Relaxed structures: BaAl4

Hydrostatic pressure was applied to BaAl4. The atoms and the lattice relaxed at each pressure.

BaAl4 (I4/mmm), at 1 GPa, relaxed in r2SCAN (VASP):
{"group": "I4/mmm", "cell": {"a": 4.528, "c": 11.282}, "sites": [["Al", "4d", 0, 0.5, 0.25], ["Al", "4e", 0, 0, 0.3808], ["Ba", "2a", 0, 0, 0]]}

BaAl4 (I4/mmm), at 1 GPa, relaxed in PBEsol (GPAW):
{"group": "I4/mmm", "cell": {"a": 4.488, "c": 11.233}, "sites": [["Al", "4d", 0, 0.5, 0.25], ["Al", "4e", 0, 0, 0.382], ["Ba", "2a", 0, 0, 0]]}

BaAl4 (I4/mmm), at 1 GPa, relaxed in SCAN (VASP):
{"group": "I4/mmm", "cell": {"a": 4.526, "c": 11.236}, "sites": [["Al", "4d", 0, 0.5, 0.25], ["Al", "4e", 0, 0, 0.381], ["Ba", "2a", 0, 0, 0]]}

BaAl4 (I4/mmm), at 1 GPa, relaxed in PBE+D3(BJ) (CP2K):
{"group": "I4/mmm", "cell": {"a": 4.479, "c": 11.217}, "sites": [["Al", "4d", 0, 0.5, 0.25], ["Al", "4e", 0, 0, 0.3815], ["Ba", "2a", 0, 0, 0]]}

BaAl4 (I4/mmm), at 2 GPa, relaxed in SCAN (VASP):
{"group": "I4/mmm", "cell": {"a": 4.497, "c": 11.192}, "sites": [["Al", "4d", 0, 0.5, 0.25], ["Al", "4e", 0, 0, 0.3813], ["Ba", "2a", 0, 0, 0]]}

BaAl4 (I4/mmm), at 2 GPa, relaxed in PBE+D3(BJ) (CP2K):
{"group": "I4/mmm", "cell": {"a": 4.451, "c": 11.17}, "sites": [["Al", "4d", 0, 0.5, 0.25], ["Al", "4e", 0, 0, 0.3818], ["Ba", "2a", 0, 0, 0]]}

BaAl4 (I4/mmm), at 4 GPa, relaxed in SCAN (VASP):
{"group": "I4/mmm", "cell": {"a": 4.445, "c": 11.112}, "sites": [["Al", "4d", 0, 0.5, 0.25], ["Al", "4e", 0, 0, 0.3817], ["Ba", "2a", 0, 0, 0]]}

BaAl4 (I4/mmm), at 4 GPa, relaxed in PBE+D3(BJ) (CP2K):
{"group": "I4/mmm", "cell": {"a": 4.401, "c": 11.088}, "sites": [["Al", "4d", 0, 0.5, 0.25], ["Al", "4e", 0, 0, 0.3822], ["Ba", "2a", 0, 0, 0]]}
